Relaxed structures: Pr2NBi

Films of Pr2NBi with (100) faces were cut to different thicknesses. Each has the bulk's composition, and bare surfaces. The in-plane lattice was held at the bulk's, and all atoms relaxed.

Pr2NBi (P4/nmm), spin-polarized, relaxed in PBEsol:
{"group": "P4/nmm", "origin": 2, "cell": {"a": 4.619, "c": 9.086}, "sites": [["Bi", "2c", 0.25, 0.25, 0.2986], ["N", "2c", 0.25, 0.25, 0.91], ["Pr", "2a", 0.25, 0.75, 0], ["Pr", "2c", 0.25, 0.25, 0.6712]]}

Pr2NBi (P4/nmm), spin-polarized, relaxed in r2SCAN:
{"group": "P4/nmm", "origin": 2, "cell": {"a": 4.724, "c": 9.368}, "sites": [["Bi", "2c", 0.25, 0.25, 0.3045], ["N", "2c", 0.25, 0.25, 0.9138], ["Pr", "2a", 0.25, 0.75, 0], ["Pr", "2c", 0.25, 0.25, 0.6754]]}

The (100) surface of Pr2NBi (P4/nmm), 4.6 Å film, spin-polarized, relaxed in PBEsol:
8
Lattice="4.6185 0 0 0 9.086 0 0 0 15.309" pbc="T T F"
Bi 2.309 6.359 6.397
Pr 0 8.979 6.416
N 2.309 0.82 6.804
Pr 2.309 2.98 6.802
Pr 0 6.106 8.507
N 0 8.266 8.505
Pr 2.309 0.108 8.893
Bi 0 2.727 8.912

The (100) surface of Pr2NBi (P4/nmm), 4.6 Å film, spin-polarized, relaxed in r2SCAN:
8
Lattice="4.723 0 0 0 9.367 0 0 0 15.309" pbc="T T F"
Bi 2.362 6.531 6.369
Pr 0 9.207 6.414
N 2.362 0.872 6.793
Pr 2.362 3.064 6.812
Pr 0 6.303 8.497
N 0 8.495 8.516
Pr 2.362 0.16 8.895
Bi 0 2.836 8.94
